Relaxed structures: Na3Sn2F6Cl

In Na3Sn2F6Cl, one Na atom in 6 (site 2 of 2) was replaced by Ca or Pb. All runs used one cell of 24 atoms, in which the atoms and the lattice relaxed.

Ca substituting for Na (site 2 of 2) in Na3Sn2F6Cl (R-3c), 1 in 6, spin-polarized, relaxed in r2SCAN:
24
Lattice="2.9807 4.9833 0.1109 -2.8551 4.9129 -0.0411 0.3293 -3.2032 13.9731" pbc="T T T"
Na 2.801 4.9 0.142
Ca -0.127 6.493 0.854
F -0.858 1.828 1.042
F -1.114 4.543 1.063
F 1.444 3.368 1.209
Sn -0.27 2.907 2.884
Cl 0.413 6.33 3.528
Sn 0.523 0.121 4.342
F -0.26 1.578 5.817
F 2.405 3.881 5.839
F -0.944 4.945 5.894
Na 0.464 6.739 6.261
Na 0.405 3.444 6.904
Na 0.31 0.171 7.617
F 1.707 2.029 8.144
F -1.598 2.998 8.101
F 0.998 5.287 8.17
Sn 0.361 6.731 9.496
Cl 0.211 0.238 10.567
Sn 0.298 3.335 11.472
F -1.267 3.115 12.862
F 1.207 2.146 12.965
F 0.837 4.722 12.979
Na 0.197 0.068 13.381

Ca substituting for Na (site 2 of 2) in Na3Sn2F6Cl (R-3c), 1 in 6, spin-polarized, relaxed in PBEsol:
24
Lattice="2.9675 5.0115 0.1106 -2.8383 4.9369 0.0167 0.1859 -3.1368 13.9559" pbc="T T T"
Na 2.703 4.931 0.167
Ca -0.192 6.523 0.885
F -0.938 1.857 1.047
F -1.159 4.57 1.144
F 1.398 3.368 1.232
Sn -0.346 2.965 2.896
Cl 0.402 6.289 3.539
Sn 0.495 0.185 4.313
F -0.284 1.653 5.803
F 2.364 3.951 5.811
F -0.949 5.029 5.937
Na 0.442 6.833 6.273
Na 0.39 3.51 6.915
Na 0.301 0.21 7.61
F -1.6 3.041 8.131
F 1.666 2.086 8.184
F 0.996 5.336 8.242
Sn 0.365 6.805 9.559
Cl 0.394 0.179 10.577
Sn 0.012 3.472 11.478
F -1.491 3.207 12.936
F 0.61 4.877 12.942
F 0.956 2.263 13
Na -0.012 0.168 13.375

Pb substituting for Na (site 2 of 2) in Na3Sn2F6Cl (R-3c), 1 in 6, relaxed in r2SCAN:
24
Lattice="2.8447 5.0289 0.1021 -2.9679 5.1011 0.2004 -0.1993 -2.9484 13.9971" pbc="T T T"
F -0.448 1.545 1.15
F 1.559 3.432 1.139
F -1.03 4.161 1.251
Pb 0.1 6.471 1.354
Sn 0.267 3.385 2.876
Cl 0.285 7.908 3.859
Sn -0.384 0.499 4.489
F 1.639 4.167 6.021
F -1.678 5.351 5.965
F -0.914 1.802 6.068
Na -0.365 7.172 6.503
Na -0.331 3.768 7.089
Na -0.27 0.341 7.765
F 1.065 2.233 8.217
F -2.243 3.324 8.274
F 0.234 5.645 8.317
Sn -0.321 7.067 9.719
Cl -0.195 0.232 10.593
Sn -0.247 3.602 11.67
F 0.712 2.33 13.03
F -1.775 3.389 13.066
F 0.365 5.01 13.093
Na -0.173 0.141 13.405
Na -0.226 6.924 14.188

Pb substituting for Na (site 2 of 2) in Na3Sn2F6Cl (R-3c), 1 in 6, relaxed in PBEsol:
24
Lattice="2.8905 5.0314 0.0486 -2.9553 5.0688 0.1301 -0.1795 -3.112 14.0086" pbc="T T T"
F 1.658 3.337 1.093
F -0.368 1.5 1.192
F -0.924 4.136 1.205
Pb 0.209 6.403 1.264
Sn 0.336 3.282 2.836
Cl 0.424 7.891 3.713
Sn -0.409 0.436 4.438
F 1.64 4.097 5.925
F -1.691 5.278 5.879
F -0.971 1.748 6.027
Na -0.361 7.096 6.376
Na -0.347 3.714 7.013
Na -0.305 0.317 7.734
F 1.062 2.204 8.166
F -2.257 3.295 8.283
F 0.242 5.582 8.253
Sn -0.323 7.015 9.635
Cl -0.358 0.436 10.597
Sn -0.101 3.284 11.59
F -1.731 3.109 12.885
F 0.845 2.062 13.007
F 0.488 4.686 13.107
Na -0.084 -0.096 13.374
Na -0.074 6.663 14.102
